Relaxed structures: AgCd2InS4

In AgCd2InS4, one In atom in 5 was replaced by Al, Ti or Pb. All runs used one cell of 40 atoms, in which the atoms and the lattice relaxed.

AgCd2InS4 (I-42m), relaxed in r2SCAN+rVV10:
{"group": "I-42m", "cell": {"a": 5.865, "c": 11.463}, "sites": [["Ag", "2a", 0, 0, 0], ["Cd", "4d", 0, 0.5, 0.25], ["In", "2b", 0, 0, 0.5], ["S", "8i", 0.2443, 0.2443, 0.3769]]}

Al substituting for In in AgCd2InS4 (I-42m), 1 in 5, relaxed in r2SCAN:
{"group": "I-4", "cell": {"a": 13.139, "c": 11.419}, "sites": [["Ag", "2a", 0, 0, 0], ["Ag", "8g", 0.1019, 0.2967, 0.5014], ["Al", "2b", 0, 0, 0.5], ["Cd", "2c", 0, 0.5, 0.25], ["Cd", "2d", 0, 0.5, 0.75], ["Cd", "8g", 0.099, 0.8021, 0.2573], ["Cd", "8g", 0.0996, 0.8026, 0.7438], ["In", "8g", 0.0972, 0.2985, 0.9992], ["S", "8g", 0.0446, 0.1356, 0.6121], ["S", "8g", 0.0488, 0.6534, 0.8738], ["S", "8g", 0.0502, 0.153, 0.1254], ["S", "8g", 0.0535, 0.6476, 0.3802], ["S", "8g", 0.2432, 0.2483, 0.8751]]}

Al substituting for In in AgCd2InS4 (I-42m), 1 in 5, relaxed in PBEsol:
{"group": "I-4", "cell": {"a": 12.969, "c": 11.386}, "sites": [["Ag", "2a", 0, 0, 0], ["Ag", "8g", 0.1017, 0.2964, 0.501], ["Al", "2b", 0, 0, 0.5], ["Cd", "2c", 0, 0.5, 0.25], ["Cd", "2d", 0, 0.5, 0.75], ["Cd", "8g", 0.099, 0.802, 0.2568], ["Cd", "8g", 0.0997, 0.8024, 0.7444], ["In", "8g", 0.0971, 0.2988, 0.9992], ["S", "8g", 0.0453, 0.1379, 0.6123], ["S", "8g", 0.0496, 0.151, 0.1248], ["S", "8g", 0.0511, 0.6524, 0.8746], ["S", "8g", 0.0513, 0.6484, 0.3802], ["S", "8g", 0.2452, 0.2478, 0.8756]]}

Al substituting for In in AgCd2InS4 (I-42m), 1 in 5, relaxed in r2SCAN+rVV10:
{"group": "I-4", "cell": {"a": 13.079, "c": 11.357}, "sites": [["Ag", "2a", 0, 0, 0], ["Ag", "8g", 0.1021, 0.2967, 0.5018], ["Al", "2b", 0, 0, 0.5], ["Cd", "2c", 0, 0.5, 0.25], ["Cd", "2d", 0, 0.5, 0.75], ["Cd", "8g", 0.099, 0.8019, 0.2576], ["Cd", "8g", 0.0996, 0.8027, 0.7436], ["In", "8g", 0.097, 0.2984, 0.9992], ["S", "8g", 0.0448, 0.136, 0.612], ["S", "8g", 0.0493, 0.6534, 0.8737], ["S", "8g", 0.05, 0.1526, 0.1255], ["S", "8g", 0.0529, 0.6476, 0.3806], ["S", "8g", 0.2435, 0.248, 0.8751]]}

Ti substituting for In in AgCd2InS4 (I-42m), 1 in 5, spin-polarized, relaxed in r2SCAN:
{"group": "I-4", "cell": {"a": 13.115, "c": 11.541}, "sites": [["Ag", "2a", 0, 0, 0], ["Ag", "8g", 0.0993, 0.2935, 0.5027], ["Cd", "2c", 0, 0.5, 0.25], ["Cd", "2d", 0, 0.5, 0.75], ["Cd", "8g", 0.0999, 0.8002, 0.7491], ["Cd", "8g", 0.1005, 0.8, 0.2514], ["In", "8g", 0.0981, 0.3004, 0.9998], ["S", "8g", 0.0458, 0.1379, 0.6212], ["S", "8g", 0.0491, 0.6508, 0.877], ["S", "8g", 0.0508, 0.154, 0.1235], ["S", "8g", 0.0527, 0.6488, 0.3782], ["S", "8g", 0.2452, 0.2512, 0.8773], ["Ti", "2b", 0, 0, 0.5]]}

Ti substituting for In in AgCd2InS4 (I-42m), 1 in 5, spin-polarized, relaxed in PBEsol:
{"group": "I-4", "cell": {"a": 12.957, "c": 11.477}, "sites": [["Ag", "2a", 0, 0, 0], ["Ag", "8g", 0.1, 0.2945, 0.5021], ["Cd", "2c", 0, 0.5, 0.25], ["Cd", "2d", 0, 0.5, 0.75], ["Cd", "8g", 0.1003, 0.8005, 0.7478], ["Cd", "8g", 0.1004, 0.7998, 0.2526], ["In", "8g", 0.0971, 0.2998, 0.0002], ["S", "8g", 0.046, 0.1388, 0.6176], ["S", "8g", 0.0497, 0.1512, 0.1241], ["S", "8g", 0.0507, 0.6491, 0.3792], ["S", "8g", 0.0516, 0.6507, 0.8764], ["S", "8g", 0.2464, 0.2498, 0.8778], ["Ti", "2b", 0, 0, 0.5]]}

Ti substituting for In in AgCd2InS4 (I-42m), 1 in 5, spin-polarized, relaxed in r2SCAN+rVV10:
{"group": "I-4", "cell": {"a": 13.053, "c": 11.485}, "sites": [["Ag", "2a", 0, 0, 0], ["Ag", "8g", 0.0996, 0.2934, 0.5028], ["Cd", "2c", 0, 0.5, 0.25], ["Cd", "2d", 0, 0.5, 0.75], ["Cd", "8g", 0.1, 0.8003, 0.7489], ["Cd", "8g", 0.1006, 0.7997, 0.2517], ["In", "8g", 0.0977, 0.3004, 0.9999], ["S", "8g", 0.0458, 0.1379, 0.6206], ["S", "8g", 0.0498, 0.6508, 0.8769], ["S", "8g", 0.0505, 0.1535, 0.1237], ["S", "8g", 0.0521, 0.6488, 0.3786], ["S", "8g", 0.2453, 0.2509, 0.8774], ["Ti", "2b", 0, 0, 0.5]]}

Pb substituting for In in AgCd2InS4 (I-42m), 1 in 5, spin-polarized, relaxed in r2SCAN:
{"group": "I-4", "cell": {"a": 13.194, "c": 11.63}, "sites": [["Ag", "2a", 0, 0, 0], ["Ag", "8g", 0.0973, 0.3005, 0.5004], ["Cd", "2c", 0, 0.5, 0.25], ["Cd", "2d", 0, 0.5, 0.75], ["Cd", "8g", 0.1006, 0.7974, 0.7555], ["Cd", "8g", 0.1013, 0.7978, 0.2432], ["In", "8g", 0.1023, 0.3016, 0.0006], ["Pb", "2b", 0, 0, 0.5], ["S", "8g", 0.0446, 0.6489, 0.8801], ["S", "8g", 0.0522, 0.1547, 0.1212], ["S", "8g", 0.0526, 0.156, 0.6344], ["S", "8g", 0.0539, 0.6498, 0.3741], ["S", "8g", 0.2457, 0.7493, 0.6208]]}

Pb substituting for In in AgCd2InS4 (I-42m), 1 in 5, spin-polarized, relaxed in PBEsol:
{"group": "I-4", "cell": {"a": 13.032, "c": 11.567}, "sites": [["Ag", "2a", 0, 0, 0], ["Ag", "8g", 0.0975, 0.3005, 0.5], ["Cd", "2c", 0, 0.5, 0.25], ["Cd", "2d", 0, 0.5, 0.75], ["Cd", "8g", 0.1006, 0.7976, 0.755], ["Cd", "8g", 0.1011, 0.7979, 0.2439], ["In", "8g", 0.1021, 0.3013, 0.0005], ["Pb", "2b", 0, 0, 0.5], ["S", "8g", 0.0468, 0.6484, 0.8803], ["S", "8g", 0.0513, 0.1524, 0.121], ["S", "8g", 0.0519, 0.6504, 0.3747], ["S", "8g", 0.0531, 0.1578, 0.6333], ["S", "8g", 0.2467, 0.7512, 0.6208]]}

Pb substituting for In in AgCd2InS4 (I-42m), 1 in 5, spin-polarized, relaxed in r2SCAN+rVV10:
{"group": "I-4", "cell": {"a": 13.128, "c": 11.571}, "sites": [["Ag", "2a", 0, 0, 0], ["Ag", "8g", 0.0968, 0.3002, 0.5], ["Cd", "2c", 0, 0.5, 0.25], ["Cd", "2d", 0, 0.5, 0.75], ["Cd", "8g", 0.1007, 0.7973, 0.7558], ["Cd", "8g", 0.1012, 0.7978, 0.2428], ["In", "8g", 0.1024, 0.3017, 0.0005], ["Pb", "2b", 0, 0, 0.5], ["S", "8g", 0.0451, 0.6486, 0.8804], ["S", "8g", 0.0521, 0.1543, 0.1209], ["S", "8g", 0.0526, 0.1562, 0.6345], ["S", "8g", 0.0536, 0.6501, 0.3739], ["S", "8g", 0.2457, 0.7499, 0.6207]]}
